Relaxed structures: CoRu

In CoRu, one Ru atom in 16 was replaced by Mn, Cu or Ga. All runs used one cell of 32 atoms, in which the atoms and the lattice relaxed.

Cu substituting for Ru in CoRu (P4/mmm), 1 in 16, spin-polarized, relaxed in PBEsol:
{"group": "I4/mmm", "cell": {"a": 7.212, "c": 14.354}, "sites": [["Co", "16n", 0, 0.2497, 0.3748], ["Co", "16n", 0, 0.2529, 0.1256], ["Cu", "2a", 0, 0, 0], ["Ru", "2b", 0, 0, 0.5], ["Ru", "4c", 0, 0.5, 0], ["Ru", "4d", 0, 0.5, 0.25], ["Ru", "4e", 0, 0, 0.2488], ["Ru", "8f", 0.25, 0.25, 0.25], ["Ru", "8h", 0.2499, 0.2499, 0]]}
